Relaxed structures: Ge13C

Biaxial strain was applied to Ge13C in the (001) plane. Positive strain is tensile. The atoms and the rest of the lattice relaxed, so that the only stress is the imposed one.

Ge13C (I-4m2), relaxed in HISS:
{"group": "I-4m2", "cell": {"a": 3.876, "c": 38.537}, "sites": [["C", "2c", 0, 0.5, 0.25], ["Ge", "2b", 0, 0, 0.5], ["Ge", "4e", 0, 0, 0.0746], ["Ge", "4e", 0, 0, 0.2233], ["Ge", "4e", 0, 0, 0.3508], ["Ge", "4f", 0, 0.5, 0.1119], ["Ge", "4f", 0, 0.5, 0.5373], ["Ge", "4f", 0, 0.5, 0.6862]]}

Ge13C (I-4m2), relaxed in HSE06:
{"group": "I-4m2", "cell": {"a": 3.907, "c": 38.812}, "sites": [["C", "2c", 0, 0.5, 0.25], ["Ge", "2b", 0, 0, 0.5], ["Ge", "4e", 0, 0, 0.0747], ["Ge", "4e", 0, 0, 0.2235], ["Ge", "4e", 0, 0, 0.3507], ["Ge", "4f", 0, 0.5, 0.112], ["Ge", "4f", 0, 0.5, 0.5373], ["Ge", "4f", 0, 0.5, 0.6864]]}

Ge13C (I-4m2), -2% biaxial strain in the (001) plane, relaxed in r2SCAN:
{"group": "I-4m2", "cell": {"a": 3.827, "c": 39.313}, "sites": [["C", "2c", 0, 0.5, 0.25], ["Ge", "2b", 0, 0, 0.5], ["Ge", "4e", 0, 0, 0.0746], ["Ge", "4e", 0, 0, 0.2235], ["Ge", "4e", 0, 0, 0.3508], ["Ge", "4f", 0, 0.5, 0.1119], ["Ge", "4f", 0, 0.5, 0.5373], ["Ge", "4f", 0, 0.5, 0.6862]]}

Ge13C (I-4m2), -2% biaxial strain in the (001) plane, relaxed in PBEsol:
{"group": "I-4m2", "cell": {"a": 3.824, "c": 39.389}, "sites": [["C", "2c", 0, 0.5, 0.25], ["Ge", "2b", 0, 0, 0.5], ["Ge", "4e", 0, 0, 0.0749], ["Ge", "4e", 0, 0, 0.2242], ["Ge", "4e", 0, 0, 0.3502], ["Ge", "4f", 0, 0.5, 0.1122], ["Ge", "4f", 0, 0.5, 0.5374], ["Ge", "4f", 0, 0.5, 0.6867]]}

Ge13C (I-4m2), -2% biaxial strain in the (001) plane, relaxed in HISS:
{"group": "I-4m2", "cell": {"a": 3.799, "c": 39.061}, "sites": [["C", "2c", 0, 0.5, 0.25], ["Ge", "2b", 0, 0, 0.5], ["Ge", "4e", 0, 0, 0.0746], ["Ge", "4e", 0, 0, 0.2234], ["Ge", "4e", 0, 0, 0.3509], ["Ge", "4f", 0, 0.5, 0.1118], ["Ge", "4f", 0, 0.5, 0.5373], ["Ge", "4f", 0, 0.5, 0.6861]]}

Ge13C (I-4m2), -2% biaxial strain in the (001) plane, relaxed in HSE06:
{"group": "I-4m2", "cell": {"a": 3.829, "c": 39.354}, "sites": [["C", "2c", 0, 0.5, 0.25], ["Ge", "2b", 0, 0, 0.5], ["Ge", "4e", 0, 0, 0.0746], ["Ge", "4e", 0, 0, 0.2235], ["Ge", "4e", 0, 0, 0.3508], ["Ge", "4f", 0, 0.5, 0.1119], ["Ge", "4f", 0, 0.5, 0.5373], ["Ge", "4f", 0, 0.5, 0.6863]]}

Ge13C (I-4m2), -1% biaxial strain in the (001) plane, relaxed in r2SCAN:
{"group": "I-4m2", "cell": {"a": 3.866, "c": 39.038}, "sites": [["C", "2c", 0, 0.5, 0.25], ["Ge", "2b", 0, 0, 0.5], ["Ge", "4e", 0, 0, 0.0746], ["Ge", "4e", 0, 0, 0.2234], ["Ge", "4e", 0, 0, 0.3507], ["Ge", "4f", 0, 0.5, 0.1119], ["Ge", "4f", 0, 0.5, 0.5373], ["Ge", "4f", 0, 0.5, 0.6862]]}

Ge13C (I-4m2), -1% biaxial strain in the (001) plane, relaxed in PBEsol:
{"group": "I-4m2", "cell": {"a": 3.863, "c": 39.08}, "sites": [["C", "2c", 0, 0.5, 0.25], ["Ge", "2b", 0, 0, 0.5], ["Ge", "4e", 0, 0, 0.0749], ["Ge", "4e", 0, 0, 0.2242], ["Ge", "4e", 0, 0, 0.3502], ["Ge", "4f", 0, 0.5, 0.1122], ["Ge", "4f", 0, 0.5, 0.5374], ["Ge", "4f", 0, 0.5, 0.6868]]}

Ge13C (I-4m2), -1% biaxial strain in the (001) plane, relaxed in HISS:
{"group": "I-4m2", "cell": {"a": 3.838, "c": 38.799}, "sites": [["C", "2c", 0, 0.5, 0.25], ["Ge", "2b", 0, 0, 0.5], ["Ge", "4e", 0, 0, 0.0746], ["Ge", "4e", 0, 0, 0.2233], ["Ge", "4e", 0, 0, 0.3509], ["Ge", "4f", 0, 0.5, 0.1119], ["Ge", "4f", 0, 0.5, 0.5373], ["Ge", "4f", 0, 0.5, 0.6862]]}

Ge13C (I-4m2), -1% biaxial strain in the (001) plane, relaxed in HSE06:
{"group": "I-4m2", "cell": {"a": 3.868, "c": 39.083}, "sites": [["C", "2c", 0, 0.5, 0.25], ["Ge", "2b", 0, 0, 0.5], ["Ge", "4e", 0, 0, 0.0746], ["Ge", "4e", 0, 0, 0.2235], ["Ge", "4e", 0, 0, 0.3507], ["Ge", "4f", 0, 0.5, 0.1119], ["Ge", "4f", 0, 0.5, 0.5373], ["Ge", "4f", 0, 0.5, 0.6863]]}

Ge13C (I-4m2), +1% biaxial strain in the (001) plane, relaxed in r2SCAN:
{"group": "I-4m2", "cell": {"a": 3.944, "c": 38.493}, "sites": [["C", "2c", 0, 0.5, 0.25], ["Ge", "2b", 0, 0, 0.5], ["Ge", "4e", 0, 0, 0.0747], ["Ge", "4e", 0, 0, 0.2234], ["Ge", "4e", 0, 0, 0.3507], ["Ge", "4f", 0, 0.5, 0.1119], ["Ge", "4f", 0, 0.5, 0.5373], ["Ge", "4f", 0, 0.5, 0.6863]]}

Ge13C (I-4m2), +1% biaxial strain in the (001) plane, relaxed in PBEsol:
{"group": "I-4m2", "cell": {"a": 3.941, "c": 38.436}, "sites": [["C", "2c", 0, 0.5, 0.25], ["Ge", "2b", 0, 0, 0.5], ["Ge", "4e", 0, 0, 0.075], ["Ge", "4e", 0, 0, 0.2245], ["Ge", "4e", 0, 0, 0.3499], ["Ge", "4f", 0, 0.5, 0.1124], ["Ge", "4f", 0, 0.5, 0.5375], ["Ge", "4f", 0, 0.5, 0.6871]]}

Ge13C (I-4m2), +1% biaxial strain in the (001) plane, relaxed in HISS:
{"group": "I-4m2", "cell": {"a": 3.915, "c": 38.273}, "sites": [["C", "2c", 0, 0.5, 0.25], ["Ge", "2b", 0, 0, 0.5], ["Ge", "4e", 0, 0, 0.0746], ["Ge", "4e", 0, 0, 0.2233], ["Ge", "4e", 0, 0, 0.3508], ["Ge", "4f", 0, 0.5, 0.1119], ["Ge", "4f", 0, 0.5, 0.5373], ["Ge", "4f", 0, 0.5, 0.6863]]}

Ge13C (I-4m2), +1% biaxial strain in the (001) plane, relaxed in HSE06:
{"group": "I-4m2", "cell": {"a": 3.946, "c": 38.54}, "sites": [["C", "2c", 0, 0.5, 0.25], ["Ge", "2b", 0, 0, 0.5], ["Ge", "4e", 0, 0, 0.0747], ["Ge", "4e", 0, 0, 0.2235], ["Ge", "4e", 0, 0, 0.3506], ["Ge", "4f", 0, 0.5, 0.112], ["Ge", "4f", 0, 0.5, 0.5373], ["Ge", "4f", 0, 0.5, 0.6864]]}

Ge13C (I-4m2), +2% biaxial strain in the (001) plane, relaxed in r2SCAN:
{"group": "I-4m2", "cell": {"a": 3.983, "c": 38.214}, "sites": [["C", "2c", 0, 0.5, 0.25], ["Ge", "2b", 0, 0, 0.5], ["Ge", "4e", 0, 0, 0.0747], ["Ge", "4e", 0, 0, 0.2234], ["Ge", "4e", 0, 0, 0.3506], ["Ge", "4f", 0, 0.5, 0.112], ["Ge", "4f", 0, 0.5, 0.5373], ["Ge", "4f", 0, 0.5, 0.6864]]}

Ge13C (I-4m2), +2% biaxial strain in the (001) plane, relaxed in PBEsol:
{"group": "I-4m2", "cell": {"a": 3.98, "c": 38.087}, "sites": [["C", "2c", 0, 0.5, 0.25], ["Ge", "2b", 0, 0, 0.5], ["Ge", "4e", 0, 0, 0.0751], ["Ge", "4e", 0, 0, 0.2247], ["Ge", "4e", 0, 0, 0.3497], ["Ge", "4f", 0, 0.5, 0.1126], ["Ge", "4f", 0, 0.5, 0.5375], ["Ge", "4f", 0, 0.5, 0.6873]]}

Ge13C (I-4m2), +2% biaxial strain in the (001) plane, relaxed in HISS:
{"group": "I-4m2", "cell": {"a": 3.954, "c": 38.01}, "sites": [["C", "2c", 0, 0.5, 0.25], ["Ge", "2b", 0, 0, 0.5], ["Ge", "4e", 0, 0, 0.0746], ["Ge", "4e", 0, 0, 0.2233], ["Ge", "4e", 0, 0, 0.3507], ["Ge", "4f", 0, 0.5, 0.1119], ["Ge", "4f", 0, 0.5, 0.5373], ["Ge", "4f", 0, 0.5, 0.6863]]}

Ge13C (I-4m2), +2% biaxial strain in the (001) plane, relaxed in HSE06:
{"group": "I-4m2", "cell": {"a": 3.985, "c": 38.268}, "sites": [["C", "2c", 0, 0.5, 0.25], ["Ge", "2b", 0, 0, 0.5], ["Ge", "4e", 0, 0, 0.0747], ["Ge", "4e", 0, 0, 0.2235], ["Ge", "4e", 0, 0, 0.3506], ["Ge", "4f", 0, 0.5, 0.112], ["Ge", "4f", 0, 0.5, 0.5374], ["Ge", "4f", 0, 0.5, 0.6865]]}

Ge13C (I-4m2), +2% biaxial strain in the (001) plane, other dimensions held, relaxed in r2SCAN:
{"group": "I-4m2", "cell": {"a": 3.983, "c": 38.768}, "sites": [["C", "2c", 0, 0.5, 0.25], ["Ge", "2b", 0, 0, 0.5], ["Ge", "4e", 0, 0, 0.0746], ["Ge", "4e", 0, 0, 0.2233], ["Ge", "4e", 0, 0, 0.3507], ["Ge", "4f", 0, 0.5, 0.1119], ["Ge", "4f", 0, 0.5, 0.5373], ["Ge", "4f", 0, 0.5, 0.6863]]}

Ge13C (I-4m2), +2% biaxial strain in the (001) plane, other dimensions held, relaxed in PBEsol:
{"group": "I-4m2", "cell": {"a": 3.98, "c": 38.767}, "sites": [["C", "2c", 0, 0.5, 0.25], ["Ge", "2b", 0, 0, 0.5], ["Ge", "4e", 0, 0, 0.075], ["Ge", "4e", 0, 0, 0.2243], ["Ge", "4e", 0, 0, 0.35], ["Ge", "4f", 0, 0.5, 0.1124], ["Ge", "4f", 0, 0.5, 0.5375], ["Ge", "4f", 0, 0.5, 0.687]]}

Ge13C (I-4m2), +2% biaxial strain in the (001) plane, other dimensions held, relaxed in HISS:
{"group": "I-4m2", "cell": {"a": 3.954, "c": 38.528}, "sites": [["C", "2c", 0, 0.5, 0.25], ["Ge", "2b", 0, 0, 0.5], ["Ge", "4e", 0, 0, 0.0746], ["Ge", "4e", 0, 0, 0.2232], ["Ge", "4e", 0, 0, 0.3508], ["Ge", "4f", 0, 0.5, 0.1119], ["Ge", "4f", 0, 0.5, 0.5373], ["Ge", "4f", 0, 0.5, 0.6862]]}

Ge13C (I-4m2), +2% biaxial strain in the (001) plane, other dimensions held, relaxed in HSE06:
{"group": "I-4m2", "cell": {"a": 3.985, "c": 38.814}, "sites": [["C", "2c", 0, 0.5, 0.25], ["Ge", "2b", 0, 0, 0.5], ["Ge", "4e", 0, 0, 0.0747], ["Ge", "4e", 0, 0, 0.2233], ["Ge", "4e", 0, 0, 0.3507], ["Ge", "4f", 0, 0.5, 0.1119], ["Ge", "4f", 0, 0.5, 0.5373], ["Ge", "4f", 0, 0.5, 0.6863]]}
